Relaxed structures: Al6C3N2

In Al6C3N2, one N atom in 6 was replaced by O, S or Cl. All runs used one cell of 33 atoms, in which the atoms and the lattice relaxed.

O substituting for N in Al6C3N2 (R-3m), 1 in 6, spin-polarized, relaxed in PBE (VASP):
33
Lattice="-4.9213 2.8413 0.0001 -0.0001 5.6825 0 1.6406 -0.9472 -13.4811" pbc="T T T"
C -3.276 1.891 -13.46
C 0.001 1.9 -13.46
C -1.646 4.732 -13.46
Al 0 0 -12.535
Al -1.64 2.84 -12.517
Al -3.28 5.683 -12.517
O 0 0 -10.694
N -1.64 2.841 -10.657
N -3.281 5.682 -10.657
Al -3.193 1.843 -9.927
Al 0 1.996 -9.927
Al -1.728 4.685 -9.927
C -3.283 1.895 -8.022
C 0 1.892 -8.022
C -1.638 4.737 -8.022
Al 0 0 -7.634
Al -1.64 2.841 -7.614
Al -3.281 5.682 -7.614
Al -3.284 1.896 -5.771
Al 0 1.89 -5.771
Al -1.637 4.737 -5.771
C 0 0 -5.444
C -1.64 2.841 -5.449
C -3.281 5.682 -5.449
Al 0 0 -3.494
Al -1.641 2.841 -3.496
Al -3.281 5.683 -3.496
N -3.281 1.894 -2.825
N 0 1.895 -2.825
N -1.641 4.735 -2.825
Al -3.267 1.886 -0.98
Al -0.013 1.887 -0.98
Al -1.641 4.751 -0.98

S substituting for N in Al6C3N2 (R-3m), 1 in 6, spin-polarized, relaxed in PBE (VASP):
33
Lattice="-4.963 2.8654 -0.0019 0 5.7307 -0.0009 1.6504 -0.9529 -13.6811" pbc="T T T"
Al -0.004 0.002 -12.992
Al -1.658 2.871 -12.71
Al -3.315 5.732 -12.711
S 0 0 -10.797
N -1.654 2.865 -10.809
N -3.309 5.731 -10.81
Al -3.03 1.749 -9.982
Al 0 2.233 -9.981
Al -1.935 4.614 -9.982
C -3.292 1.901 -8.083
C -0.001 1.932 -8.082
C -1.673 4.766 -8.083
Al -0.002 0.001 -7.747
Al -1.656 2.866 -7.636
Al -3.31 5.732 -7.637
Al -3.316 1.914 -5.828
Al -0.001 1.906 -5.827
Al -1.652 4.779 -5.828
C -0.003 0.002 -5.527
C -1.656 2.866 -5.509
C -3.31 5.732 -5.51
Al -0.005 0.003 -3.565
Al -1.657 2.864 -3.557
Al -3.309 5.734 -3.558
N -3.314 1.913 -2.906
N -0.002 1.912 -2.904
N -1.656 4.776 -2.905
Al 0.068 1.949 -1.054
Al -3.379 1.951 -1.056
Al -1.654 4.698 -1.055
C 0.004 -0.002 -0.06
C -1.657 2.869 -0.062
C -3.313 5.731 -0.063

Cl substituting for N in Al6C3N2 (R-3m), 1 in 6, spin-polarized, relaxed in PBE (VASP):
33
Lattice="-4.9677 2.8681 -0.0002 -0.0001 5.736 -0.0001 1.6554 -0.9558 -13.7381" pbc="T T T"
Al -0.002 0.001 -13.14
Al -1.656 2.867 -12.786
Al -3.311 5.736 -12.786
Cl 0.001 -0.001 -10.889
N -1.656 2.868 -10.843
N -3.312 5.736 -10.844
Al -2.894 1.671 -9.972
Al 0 2.395 -9.971
Al -2.074 4.539 -9.972
C -3.298 1.904 -8.121
C 0 1.929 -8.12
C -1.67 4.771 -8.121
Al -0.001 0 -7.759
Al -1.656 2.867 -7.629
Al -3.311 5.737 -7.63
Al -3.32 1.917 -5.808
Al 0.001 1.905 -5.809
Al -1.65 4.783 -5.809
C -0.002 0.001 -5.555
C -1.656 2.867 -5.534
C -3.311 5.737 -5.534
Al -0.004 0.002 -3.57
Al -1.656 2.864 -3.559
Al -3.309 5.738 -3.56
N -3.32 1.917 -2.949
N 0.006 1.915 -2.949
N -1.655 4.774 -2.949
Al 0.066 1.949 -1.077
Al -3.38 1.951 -1.078
Al -1.655 4.705 -1.078
C 0.006 -0.003 -0.076
C -1.656 2.876 -0.078
C -3.319 5.732 -0.078
